Relaxed structures: Pt3PdNi7

One point defect at a time was put into Pt3PdNi7: Ni-on-Pt antisite (site 1 of 3); Pt vacancy (site 2 of 3). The perfect cell has 33 atoms. Its lattice was held, and the atoms relaxed.

Pt3PdNi7 (P1), spin-polarized, relaxed in r2SCAN:
33
Lattice="-2.3271 -3.8254 -5.3251 5.1461 -5.7405 -0.0005 -5.9602 -1.9242 5.3213" pbc="T T T"
Ni 1.397 -7.986 -3.863
Ni -2.34 -5.548 -3.399
Ni -0.909 -8.869 -2.878
Ni -1.578 -3.125 -2.876
Pt -0.089 -6.469 -2.376
Pt -3.793 -3.939 -1.939
Pt 0.685 -3.936 -1.938
Ni -2.328 -7.287 -1.464
Ni 2.15 -7.284 -1.463
Ni -6.028 -4.852 -0.997
Ni -1.55 -4.849 -0.996
Ni 2.927 -4.846 -0.995
Ni -4.582 -8.164 -0.466
Ni -0.104 -8.161 -0.465
Ni -0.773 -2.418 -0.463
Ni -3.812 -5.738 -0.008
Ni 0.666 -5.735 -0.007
Pd -2.345 -9.081 0.494
Pd -3.013 -3.338 0.496
Pd 1.465 -3.335 0.497
Pt -6.061 -6.534 0.891
Pt -1.583 -6.531 0.892
Pt 2.894 -6.528 0.893
Ni -5.232 -4.167 1.46
Ni -0.754 -4.164 1.461
Ni -3.822 -7.469 1.924
Ni 0.656 -7.466 1.925
Ni -3.06 -5.047 2.446
Pt -1.571 -8.39 2.947
Pt -2.239 -2.646 2.948
Pt -0.797 -5.857 3.385
Ni -4.479 -3.464 3.86
Ni -0.817 -7.656 5.315

Pt3PdNi7 (P1), spin-polarized, relaxed in PBEsol:
33
Lattice="-2.3206 -3.799 -5.2799 5.1244 -5.6942 -0.0021 -5.9373 -1.9092 5.2721" pbc="T T T"
Ni -2.321 -3.798 -5.279
Ni 1.386 -7.917 -3.847
Ni -2.332 -5.507 -3.368
Ni -0.91 -8.801 -2.859
Ni -1.574 -3.102 -2.855
Pt -0.092 -6.425 -2.351
Pt -3.779 -3.913 -1.926
Pt 0.682 -3.909 -1.924
Ni -2.325 -7.224 -1.457
Ni 2.136 -7.219 -1.455
Ni -6.007 -4.812 -0.994
Ni -1.546 -4.807 -0.992
Ni 2.915 -4.803 -0.99
Ni -4.568 -8.109 -0.464
Ni -0.108 -8.104 -0.462
Ni -0.771 -2.405 -0.458
Ni -3.797 -5.703 -0.005
Ni 0.664 -5.698 -0.003
Pd -2.34 -9.009 0.482
Pd -3.003 -3.31 0.486
Pd 1.457 -3.306 0.488
Pt -6.039 -6.49 0.889
Pt -1.578 -6.485 0.891
Pt 2.883 -6.48 0.893
Ni -5.215 -4.127 1.429
Ni -0.754 -4.122 1.431
Ni -3.809 -7.412 1.906
Ni 0.652 -7.407 1.908
Ni -3.051 -5.006 2.419
Pt -1.569 -8.33 2.922
Pt -2.232 -2.631 2.927
Pt -0.794 -5.813 3.35
Ni -4.465 -3.43 3.821

A neutral Ni-on-Pt antisite (site 1 of 3) in Pt3PdNi7 (P1), 33-atom cell, spin-polarized, relaxed in r2SCAN:
33
Lattice="-2.3271 -3.8254 -5.3251 5.1461 -5.7405 -0.0005 -5.9602 -1.9242 5.3213" pbc="T T T"
Ni 1.395 -7.974 -3.87
Ni -2.336 -5.541 -3.394
Ni -0.915 -8.875 -2.882
Ni -1.563 -3.108 -2.89
Pt -0.114 -6.473 -2.343
Pt -3.769 -3.944 -1.946
Pt 0.694 -3.941 -1.94
Ni 2.146 -7.273 -1.468
Ni -2.325 -7.273 -1.43
Ni -6.036 -4.844 -0.997
Ni 2.939 -4.833 -1
Ni -1.547 -4.894 -0.929
Ni -4.569 -8.156 -0.472
Ni -0.783 -2.413 -0.472
Ni -0.112 -8.148 -0.445
Ni -3.754 -5.776 0.015
Ni 0.612 -5.755 0.025
Pd -2.343 -9.021 0.477
Pd -3.02 -3.344 0.49
Pd 1.447 -3.333 0.505
Ni -1.577 -6.56 0.941
Pt -6.043 -6.534 0.886
Pt 2.895 -6.52 0.893
Ni -0.786 -4.221 1.422
Ni -5.247 -4.153 1.452
Ni -3.81 -7.464 1.923
Ni 0.641 -7.462 1.912
Ni -3.041 -5.069 2.409
Pt -1.577 -8.364 2.913
Pt -2.23 -2.651 2.945
Pt -0.802 -5.856 3.352
Ni -4.481 -3.461 3.857
Ni -0.808 -7.647 5.3

A neutral Ni-on-Pt antisite (site 1 of 3) in Pt3PdNi7 (P1), 33-atom cell, spin-polarized, relaxed in PBEsol:
33
Lattice="-2.3206 -3.799 -5.2799 5.1244 -5.6942 -0.0021 -5.9373 -1.9092 5.2721" pbc="T T T"
Ni 1.393 -7.91 -3.847
Ni -2.331 -5.505 -3.362
Ni -0.915 -8.799 -2.851
Ni -1.57 -3.096 -2.865
Pt -0.096 -6.424 -2.344
Pt -3.772 -3.915 -1.917
Pt 0.679 -3.914 -1.923
Ni 2.137 -7.212 -1.456
Ni -2.313 -7.212 -1.427
Ni -6.008 -4.805 -0.995
Ni 2.919 -4.799 -0.997
Ni -1.545 -4.847 -0.936
Ni -4.568 -8.114 -0.47
Ni -0.776 -2.397 -0.469
Ni -0.118 -8.077 -0.44
Ni -3.739 -5.729 0.019
Ni 0.615 -5.718 0.025
Pd -2.334 -8.961 0.465
Pd -3.007 -3.306 0.49
Pd 1.447 -3.313 0.492
Pt -6.031 -6.492 0.88
Ni -1.573 -6.507 0.925
Pt 2.879 -6.472 0.895
Ni -0.776 -4.163 1.408
Ni -5.22 -4.127 1.421
Ni -3.794 -7.4 1.898
Ni 0.634 -7.399 1.894
Ni -3.036 -5.03 2.386
Pt -1.571 -8.307 2.89
Pt -2.225 -2.635 2.931
Pt -0.803 -5.812 3.31
Ni -4.468 -3.432 3.81
Ni -0.809 -7.59 5.258

A neutral Pt vacancy (site 2 of 3) in Pt3PdNi7 (P1), 33-atom cell, spin-polarized, relaxed in r2SCAN:
32
Lattice="-2.3271 -3.8254 -5.3251 5.1461 -5.7405 -0.0005 -5.9602 -1.9242 5.3213" pbc="T T T"
Ni 1.42 -7.96 -3.864
Ni -2.345 -5.557 -3.401
Ni -0.914 -8.877 -2.878
Ni -1.564 -3.075 -2.846
Pt -0.089 -6.474 -2.363
Pt -3.779 -3.937 -1.952
Pt 0.677 -3.896 -1.957
Ni 2.205 -7.245 -1.499
Ni -2.335 -7.31 -1.429
Ni 2.935 -4.873 -1.051
Ni -6.061 -4.859 -1.009
Ni -1.534 -4.858 -0.976
Ni -4.567 -8.183 -0.456
Ni -0.775 -2.359 -0.537
Ni -0.123 -8.165 -0.441
Ni -3.809 -5.754 -0.003
Ni 0.662 -5.743 0.003
Pd -3.009 -3.323 0.489
Pd 1.45 -3.334 0.491
Pd -2.319 -9.077 0.568
Pt -6.084 -6.53 0.893
Pt 2.928 -6.512 0.854
Pt -1.583 -6.563 0.957
Ni -0.765 -4.179 1.472
Ni -5.239 -4.134 1.467
Ni -3.803 -7.48 1.937
Ni 0.634 -7.486 1.93
Ni -3.042 -5.061 2.449
Pt -2.242 -2.655 2.968
Pt -0.803 -5.937 3.399
Ni -4.552 -3.422 3.819
Ni -0.822 -7.668 5.253

A neutral Pt vacancy (site 2 of 3) in Pt3PdNi7 (P1), 33-atom cell, spin-polarized, relaxed in PBEsol:
32
Lattice="-2.3206 -3.799 -5.2799 5.1244 -5.6942 -0.0021 -5.9373 -1.9092 5.2721" pbc="T T T"
Ni 1.403 -7.91 -3.852
Ni -2.338 -5.516 -3.379
Ni -0.918 -8.81 -2.86
Ni -1.556 -3.068 -2.823
Pt -0.085 -6.43 -2.355
Pt -3.772 -3.904 -1.934
Pt 0.677 -3.892 -1.935
Ni 2.2 -7.187 -1.499
Ni -2.329 -7.245 -1.428
Ni -6.024 -4.805 -0.995
Ni -1.542 -4.823 -0.98
Ni 2.93 -4.837 -1.036
Ni -4.557 -8.125 -0.456
Ni -0.773 -2.345 -0.537
Ni -0.122 -8.108 -0.445
Ni -3.791 -5.706 0.005
Ni 0.664 -5.709 -0.005
Pd -2.997 -3.296 0.48
Pd 1.447 -3.303 0.475
Pd -2.318 -9.004 0.564
Pt -6.057 -6.479 0.877
Pt -1.574 -6.515 0.946
Pt 2.898 -6.473 0.866
Ni -5.222 -4.101 1.454
Ni -0.76 -4.133 1.453
Ni -3.795 -7.409 1.912
Ni 0.633 -7.42 1.914
Ni -3.037 -5.013 2.434
Pt -2.243 -2.629 2.938
Pt -0.803 -5.887 3.37
Ni -4.538 -3.394 3.782
Ni -0.828 -7.611 5.224
